Computed properties of Ta3NbAs4O4 (P1)

This crystal was derived from TaNO (P21/c) by replacing 25% of the Ta by Nb in an ordered pattern, then replacing N by As.

How was it computed?
We optimised the atoms and lattice with plane-wave PBEsol in our DFT code. For comparison we relaxed it with the machine-learned potential MACE-MPA-0, r2SCAN (VASP) and optPBE-vdW (VASP).

Computing times, on virtual CPUs of a shared AMD EPYC server
Method | k-points | One run
PBEsol (our DFT code) | 6×6×6 | 3.3 min on 1 CPU
optPBE-vdW (VASP) | 6×6×6 | not given
r2SCAN (VASP) | 6×6×6 | not given
HSE06 (our DFT code) | 6×6×6 | 2.8 min on 8 CPUs
HSE06 (VASP) | 4×3×3 | not given
MACE-MPA-0 | n/a | under 1 s on 1 CPU
PBEsol+DMFT (w2dynamics) | 6×6×6 | not given
One run is the wall time to compute the 12-atom cell from scratch, at fixed geometry with those k-points, plus any analysis of its bands, orbitals and charges, which differs between methods. DMFT's k-points and times are for primitive cells, which can have fewer atoms, and one run covers its bands and all the iterations of its loop.

optPBE-vdW is a nonlocal van der Waals functional whose exchange was fitted to molecular dimers. The density of states is a broadened average over interpolated bands, and can be 20% or more from the value at the Fermi level itself.

Where are the atoms?
The crystal is triclinic (P1). Its primitive cell in POSCAR format:
Ta3NbAs4O4
1.0
6.0497 -0.0266 0.1042
-0.0229 5.6382 0.2421
-0.958 0.2289 5.379
As O Nb Ta
4 4 1 3
Direct
0.0612 0.7341 0.5266
0.937 0.2634 0.4707
0.9174 0.2451 0.9895
0.0829 0.7566 0.0091
0.4702 0.1639 0.6567
0.5338 0.8333 0.352
0.5391 0.6399 0.821
0.4629 0.3616 0.1746
0.2806 0.0884 0.2924
0.7166 0.9132 0.707
0.7016 0.6249 0.1796
0.2968 0.3756 0.821

What does the calculation predict?
Property | Method and value
Formation energy (eV/atom) | PBEsol gives −1.303, MACE-MPA-0 gives −1.353, r2SCAN gives −1.414, optPBE-vdW gives −1.351
Volume per atom (Å³) | PBEsol gives 15.31, MACE-MPA-0 gives 16.01, r2SCAN gives 15.64, optPBE-vdW gives 16.13
Bulk modulus (GPa) | MACE-MPA-0 gives 121
Density of states within 0.4 eV of E_F (states/eV per atom) | PBEsol gives 0.40, r2SCAN gives 0.34, optPBE-vdW gives 0.41

It has no band gap in PBEsol, and the states at the Fermi level are mainly Ta d and Nb d. Dynamical mean-field theory (PBEsol+DMFT in w2dynamics; U = 3.1 eV and J = 0.48 eV on Nb d; a static U of 2 eV on As p and 8 eV on O p) describes the paramagnet at 600 K. Such results depend on U and J, and some true Mott insulators stay metals. The paramagnet is a Fermi liquid. It has a mass enhancement of 1.0 and no large unscreened d moment.

What is known of its stability?
At 0 K, MACE-MPA-0 finds no imaginary vibration at the zone centre.